Relaxed structures: CdCN2

In CdCN2, a fraction x of the Cd atoms was replaced by Sr. Every composition used one cell of 16 atoms with 4 of these sites, and the atoms and the lattice relaxed.

SrCd3C4N8 (R-3m), relaxed in PBEsol (VASP):
{"group": "R-3m", "cell": {"a": 7.248, "c": 14.661}, "sites": [["C", "3b", 0, 0, 0.5], ["C", "9d", 0, 0.5, 0.5], ["Cd", "9e", 0, 0.5, 0], ["N", "6c", 0, 0, 0.4155], ["N", "18h", 0.0218, 0.5109, 0.4163], ["Sr", "3a", 0, 0, 0]]}

SrCdC2N4 (P2/m), relaxed in r2SCAN (VASP):
{"group": "P2/m", "cell": {"a": 5.418, "b": 3.781, "c": 6.461, "beta": 114.31}, "sites": [["C", "1e", 0.5, 0.5, 0], ["C", "1g", 0.5, 0, 0.5], ["Cd", "1f", 0, 0.5, 0.5], ["N", "2m", 0.2524, 0, 0.4399], ["N", "2n", 0.252, 0.5, 0.8981], ["Sr", "1a", 0, 0, 0]]}

SrCdC2N4 (P2/m), relaxed in PBEsol (VASP):
{"group": "P2/m", "cell": {"a": 5.393, "b": 3.759, "c": 6.399, "beta": 113.97}, "sites": [["C", "1e", 0.5, 0.5, 0], ["C", "1g", 0.5, 0, 0.5], ["Cd", "1f", 0, 0.5, 0.5], ["N", "2m", 0.2507, 0, 0.4389], ["N", "2n", 0.2507, 0.5, 0.8972], ["Sr", "1a", 0, 0, 0]]}

Sr3CdC4N8 (R-3m), relaxed in PBEsol (VASP):
{"group": "R-3m", "cell": {"a": 7.675, "c": 14.911}, "sites": [["C", "3b", 0, 0, 0.5], ["C", "9d", 0, 0.5, 0.5], ["Cd", "3a", 0, 0, 0], ["N", "6c", 0, 0, 0.4173], ["N", "18h", 0.0192, 0.5096, 0.5826], ["Sr", "9e", 0, 0.5, 0]]}

SrCN2 (R-3m), relaxed in r2SCAN (VASP):
{"group": "R-3m", "cell": {"a": 3.975, "c": 15.126}, "sites": [["C", "3b", 0, 0, 0.5], ["N", "6c", 0, 0, 0.4185], ["Sr", "3a", 0, 0, 0]]}
